Relaxed structures: Rb4KH5

In Rb4KH5, one Rb atom in 12 (site 2 of 2) was replaced by Ca or Ba. All runs used one cell of 30 atoms, in which the atoms and the lattice relaxed.

Rb4KH5 (R-3m), relaxed in r2SCAN (our DFT code):
{"group": "R-3m", "cell": {"a": 4.194, "c": 51.473}, "sites": [["H", "3b", 0, 0, 0.5], ["H", "6c", 0, 0, 0.0988], ["H", "6c", 0, 0, 0.3026], ["K", "3a", 0, 0, 0], ["Rb", "6c", 0, 0, 0.2006], ["Rb", "6c", 0, 0, 0.3982]]}

Rb4KH5 (started in R-3m), relaxed in SOGGA11 (VASP):
{"group": "C2/m", "cell": {"a": 7.944, "b": 4.587, "c": 18.923, "beta": 98.04}, "sites": [["H", "2d", 0, 0.5, 0.5], ["H", "4i", 0.0988, 0, 0.2964], ["H", "4i", 0.1975, 0.5, 0.0927], ["K", "2a", 0, 0, 0], ["Rb", "4i", 0.1019, 0.5, 0.8055], ["Rb", "4i", 0.2006, 0, 0.6018]]}

Rb4KH5 (R-3m), relaxed in r2SCAN+D3(BJ) (our DFT code):
{"group": "R-3m", "cell": {"a": 4.154, "c": 50.996}, "sites": [["H", "3b", 0, 0, 0.5], ["H", "6c", 0, 0, 0.0987], ["H", "6c", 0, 0, 0.3027], ["K", "3a", 0, 0, 0], ["Rb", "6c", 0, 0, 0.2006], ["Rb", "6c", 0, 0, 0.3981]]}

Rb4KH5 (R-3m), relaxed in r2SCAN50 (our DFT code):
{"group": "R-3m", "cell": {"a": 4.171, "c": 51.206}, "sites": [["H", "3b", 0, 0, 0.5], ["H", "6c", 0, 0, 0.0988], ["H", "6c", 0, 0, 0.3025], ["K", "3a", 0, 0, 0], ["Rb", "6c", 0, 0, 0.2006], ["Rb", "6c", 0, 0, 0.3982]]}

Ca substituting for Rb (site 2 of 2) in Rb4KH5 (R-3m), 1 in 12, relaxed in r2SCAN (our DFT code):
30
Lattice="-6.2568 -3.6499 0.0066 -6.2243 3.5936 0.0132 2.1016 -1.2133 -16.8756" pbc="T T T"
K -1.997 -1.268 -16.813
K 2.015 -1.257 -16.834
K -6.225 -1.154 -16.82
H 0.015 -0.472 -15.001
H -7.905 0.186 -14.988
H -4.515 0.186 -14.992
Rb -8.314 -2.457 -13.588
Rb -4.159 -2.446 -13.595
Ca -6.22 1.17 -13.581
H -1.709 -1.434 -12.225
H -6.224 -0.79 -12.217
H -4.524 2.154 -12.217
Rb 0.028 -0.07 -10.2
Rb -8.246 -0.026 -10.187
Rb -4.163 -0.017 -10.222
H -4.163 -2.435 -8.558
H -2.069 1.192 -8.558
H -6.203 1.16 -8.492
Rb -10.387 -1.261 -6.732
Rb -6.231 -1.248 -6.738
Rb -2.074 -1.223 -6.744
H -8.308 -0.038 -4.958
H -4.151 -0.024 -4.964
H 0.007 -0.011 -4.971
Rb -8.329 -2.446 -3.261
Rb -4.176 -2.439 -3.267
Rb -6.225 1.173 -3.258
H -2.092 -1.213 -1.504
H -6.233 -1.242 -1.343
H -4.137 2.388 -1.343

Ca substituting for Rb (site 2 of 2) in Rb4KH5 (R-3m), 1 in 12, relaxed in PBEsol (our DFT code):
30
Lattice="-6.1801 -3.6043 0.0064 -6.1487 3.55 0.0128 2.0754 -1.1983 -16.6598" pbc="T T T"
K -1.971 -1.253 -16.605
K -6.147 -1.141 -16.61
K -4.156 2.307 -16.61
H 0.017 -0.461 -14.806
H -7.812 0.179 -14.793
H -4.454 0.181 -14.796
Rb -8.212 -2.427 -13.408
Rb -4.106 -2.415 -13.414
Ca -6.143 1.156 -13.397
H -1.696 -1.412 -12.051
H -6.151 -0.794 -12.044
H -4.459 2.137 -12.044
Rb 0.024 -0.066 -10.064
Rb -8.15 -0.024 -10.051
Rb -4.115 -0.015 -10.082
H -4.115 -2.404 -8.449
H -6.132 1.149 -8.385
H -2.047 1.18 -8.449
Rb -6.156 -1.231 -6.654
Rb -2.05 -1.207 -6.659
Rb -10.262 -1.243 -6.648
H -8.207 -0.036 -4.902
H -4.103 -0.022 -4.908
H 0.006 -0.01 -4.915
Rb -8.228 -2.415 -3.228
Rb -4.124 -2.407 -3.234
Rb -6.151 1.16 -3.227
H -2.067 -1.197 -1.496
H -10.261 -1.246 -1.332
H -6.154 -1.231 -1.338

Ca substituting for Rb (site 2 of 2) in Rb4KH5 (R-3m), 1 in 12, relaxed in r2SCAN+D3(BJ) (our DFT code):
30
Lattice="-6.1941 -3.6082 0.0057 -6.1664 3.5601 0.0113 2.0784 -1.1999 -16.7142" pbc="T T T"
K 2.002 -1.235 -16.668
K -6.17 -1.149 -16.657
K -1.993 -1.244 -16.649
H 0.011 -0.45 -14.866
H -7.845 0.184 -14.855
H -4.467 0.184 -14.86
Rb -8.236 -2.425 -13.463
Rb -4.12 -2.416 -13.469
Ca -6.164 1.164 -13.455
H -1.701 -1.413 -12.103
H -6.167 -0.791 -12.099
H -4.473 2.144 -12.099
Rb 0.026 -0.056 -10.109
Rb -8.179 -0.027 -10.098
Rb -4.114 -0.019 -10.131
H -4.12 -2.408 -8.475
H -2.048 1.18 -8.475
H -6.144 1.152 -8.419
Rb -10.287 -1.242 -6.67
Rb -6.17 -1.231 -6.676
Rb -2.052 -1.21 -6.681
H -8.227 -0.032 -4.91
H -4.112 -0.021 -4.916
H 0.006 -0.011 -4.921
Rb -8.248 -2.414 -3.225
Rb -4.135 -2.411 -3.231
Rb -6.166 1.165 -3.222
H -2.072 -1.198 -1.483
H -6.176 -1.224 -1.331
H -4.102 2.369 -1.331

Ca substituting for Rb (site 2 of 2) in Rb4KH5 (R-3m), 1 in 12, relaxed in HSE06 (our DFT code):
30
Lattice="-6.2718 -3.6316 -0.0004 -6.2626 3.6157 -0.0007 2.0858 -1.2042 -17.0555" pbc="T T T"
K -2.015 -1.254 -17.01
K -6.274 -1.113 -17.017
K -4.266 2.364 -17.017
H -0.005 -0.461 -15.164
H -7.96 0.224 -15.165
H -4.574 0.223 -15.167
Ca -6.27 1.203 -13.753
Rb -8.362 -2.42 -13.735
Rb -4.188 -2.422 -13.734
H -1.699 -1.436 -12.386
H -6.268 -0.743 -12.388
H -4.584 2.173 -12.388
Rb 0.003 -0.078 -10.309
Rb -8.287 0.026 -10.31
Rb -4.233 0.027 -10.32
H -4.18 -2.419 -8.622
H -6.259 1.196 -8.569
H -2.089 1.203 -8.622
Rb -10.439 -1.22 -6.821
Rb -6.266 -1.223 -6.821
Rb -2.093 -1.209 -6.814
H -8.354 -0.011 -5.016
H -4.178 -0.005 -5.015
H 0.001 -0.002 -5.016
Rb -8.361 -2.42 -3.314
Rb -4.188 -2.423 -3.313
Rb -6.261 1.197 -3.316
H -2.096 -1.207 -1.533
H -6.266 -1.213 -1.388
H -4.177 2.407 -1.388

Ba substituting for Rb (site 2 of 2) in Rb4KH5 (R-3m), 1 in 12, spin-polarized, relaxed in r2SCAN (our DFT code):
30
Lattice="-6.3076 -3.6499 0.0028 -6.3005 3.6376 0.0057 2.1117 -1.2192 -17.089" pbc="T T T"
H 0.004 -0.213 -15.408
H -8.218 0.095 -15.402
H -4.368 0.092 -15.399
Rb -8.399 -2.441 -13.762
Rb -4.197 -2.438 -13.765
Ba -6.295 1.204 -13.746
H -1.932 -1.315 -12.132
H -6.293 -1.03 -12.123
H -4.36 2.32 -12.123
Rb -6.299 -3.63 -10.265
Rb -8.419 -0.026 -10.263
Rb -4.169 -0.024 -10.265
H -4.199 -2.436 -8.564
H -6.298 1.206 -8.563
H -2.095 1.209 -8.564
Rb -6.3 -1.221 -6.805
Rb -2.096 -1.221 -6.804
Rb -4.197 2.421 -6.805
H -6.301 -3.65 -5.054
H -8.402 -0.014 -5.051
H -4.2 -0.006 -5.054
Rb -4.202 -2.435 -3.331
Rb -6.3 1.207 -3.329
Rb -2.097 1.211 -3.331
H -2.099 -1.219 -1.573
H -6.302 -1.222 -1.525
H -4.198 2.423 -1.525
K -6.308 -3.649 -0.017
K -8.407 -0.008 -0.015
K -4.206 -0.002 -0.019

Ba substituting for Rb (site 2 of 2) in Rb4KH5 (R-3m), 1 in 12, spin-polarized, relaxed in PBEsol (our DFT code):
30
Lattice="-6.2291 -3.6052 0.0029 -6.2215 3.592 0.0057 2.0855 -1.2041 -16.8635" pbc="T T T"
H 0.006 -0.211 -15.195
H -8.115 0.091 -15.189
H -4.315 0.091 -15.188
Rb -4.145 -2.409 -13.576
Ba -6.216 1.188 -13.557
Rb -2.065 1.193 -13.576
H -1.909 -1.298 -11.968
H -6.216 -1.021 -11.961
H -4.303 2.293 -11.961
Rb -6.221 -3.588 -10.128
Rb -8.311 -0.024 -10.125
Rb -4.12 -0.022 -10.127
H -4.147 -2.406 -8.453
H -6.219 1.19 -8.451
H -2.069 1.194 -8.453
Rb -6.222 -1.207 -6.718
Rb -2.07 -1.205 -6.718
Rb -4.145 2.391 -6.718
H -6.223 -3.605 -4.992
H -8.297 -0.014 -4.989
H -4.148 -0.006 -4.992
Rb -4.15 -2.405 -3.293
Rb -6.222 1.192 -3.291
Rb -2.071 1.196 -3.293
H -2.073 -1.204 -1.555
H -6.223 -1.207 -1.511
H -4.145 2.392 -1.511
K -8.301 -0.008 -0.014
K -4.153 -0.003 -0.018
K -0.001 0.001 -0.02

Ba substituting for Rb (site 2 of 2) in Rb4KH5 (R-3m), 1 in 12, spin-polarized, relaxed in r2SCAN+D3(BJ) (our DFT code):
30
Lattice="-6.2451 -3.6126 0.0023 -6.2391 3.6021 0.0046 2.089 -1.2061 -16.936" pbc="T T T"
H 0.003 -0.199 -15.282
H -8.149 0.09 -15.277
H -4.317 0.087 -15.274
Rb -8.318 -2.415 -13.643
Rb -4.158 -2.413 -13.645
Ba -6.235 1.194 -13.627
H -1.923 -1.296 -12.018
H -6.233 -1.029 -12.01
H -4.31 2.304 -12.01
Rb -6.238 -3.586 -10.174
Rb -8.342 -0.027 -10.172
Rb -4.124 -0.025 -10.173
H -4.159 -2.411 -8.48
H -6.236 1.194 -8.489
H -2.075 1.199 -8.48
Rb -6.239 -1.207 -6.743
Rb -2.075 -1.208 -6.742
Rb -4.158 2.398 -6.743
H -6.242 -3.613 -5.007
H -8.321 -0.01 -5.005
H -4.157 -0.006 -5.008
Rb -4.161 -2.409 -3.299
Rb -6.239 1.196 -3.297
Rb -2.078 1.199 -3.299
H -2.079 -1.206 -1.556
H -6.24 -1.209 -1.512
H -4.157 2.4 -1.512
K -6.24 -3.608 -0.019
K -8.324 -0.014 -0.017
K -4.171 0.002 -0.021
